Hexagonal Ti4InO2S from first principles

This crystal was modelled from Ti4InN2S (P-6m2) by replacing N by O.

The geometry is from r2SCAN (our DFT code, 500 eV cutoff) under symmetry constraints. Values from PBEsol (our DFT code) follow a separate relaxation.

Computing times, on virtual CPUs of a shared AMD EPYC server
Method | k-points | One run
r2SCAN (our DFT code) | 14×14×3 | 52 s on 1 CPU
PBEsol (our DFT code) | 14×14×3 | 28 s on 1 CPU
r2SCAN+rVV10 (our DFT code) | 14×14×3 | 32 s on 1 CPU
HSE06 (our DFT code) | 11×11×3 | 58 s on 4 CPUs
RPA@r2SCAN (VASP) | n/a | not given
PBEsol+DMFT (w2dynamics) | 18×18×4 | not given
One run is the wall time to compute the 8-atom cell from scratch, at fixed geometry with those k-points, plus any analysis of its bands, orbitals and charges, which differs between methods. The RPA's time for a cell covers about twenty starts of its program, on the primitive cell and several k-meshes, which count as one run. DMFT's k-points and times are for primitive cells, which can have fewer atoms, and one run covers its bands and all the iterations of its loop.

The formation energy's elemental references include the S8 molecule. The resistivity is only the part that phonons cause in a perfect, ordered crystal, by the Boltzmann equation with harmonic phonons and no thermal expansion. In tests, half of 74 compounds measured 1.1 to 2 times r2SCAN's value, or 1.2 to 2.1 times PBEsol's, in part from their defects. A quarter measured more, carbides often several times as much, and a few about a third less than was computed. Oxides are less sure: in IrO₂, both functionals give only about a quarter of a clean crystal's value. With a mean free path under about 3 nm a real metal's resistivity begins to saturate. That is left out, and may be why PBEsol puts titanium's and vanadium's about 25% high. The mean over directions is the inverse of the mean conductivity, and is near a polycrystal's value.

Formation energy (eV/atom): r2SCAN gives −1.701, PBEsol gives −1.692
Volume per atom (Å³): r2SCAN gives 13.43, PBEsol gives 13.05
Resistivity from phonons at 300 K (mean over directions), in μΩ cm: PBEsol gives 74.8
Bulk modulus (GPa): PBEsol gives 156

It has no band gap in r2SCAN, and the states at the Fermi level are mainly Ti d. It has none in HSE06 either. Dynamical mean-field theory (PBEsol+DMFT in w2dynamics; U = 4.6 eV and J = 0.57 eV on Ti d; a static U of 8 eV on O p and 3 eV on S p) describes the paramagnet at 600 K. Such results depend on U and J, and some true Mott insulators stay metals. The paramagnet is a Fermi liquid. It has a mass enhancement of 1.3 and no large unscreened d moment.

At 0 K, r2SCAN finds an imaginary vibration in a supercell of 400 atoms, which may only come from too few k-points, though PBEsol finds no imaginary vibration in a supercell of 400 atoms. The RPA's numerical error is about 5 meV per atom in a crystal with a clear gap and 15 in one without, or at times three times that, so it doesn't resolve smaller differences. In RPA@r2SCAN (VASP), at the r2SCAN geometry, this crystal's formation energy from the elements is −1.662 eV/atom.

{"space_group": "P-6m2 (No. 187)", "abc_angstrom": [3.196, 3.196, 12.146], "angles": [90, 90, 120], "sites": [["O", "2h", 0.3333, 0.6667, 0.2732], ["S", "1b", 0, 0, 0.5], ["Ti", "2i", 0.6667, 0.3333, 0.3627], ["Ti", "2g", 0, 0, 0.1918], ["In", "1e", 0.6667, 0.3333, 0]]}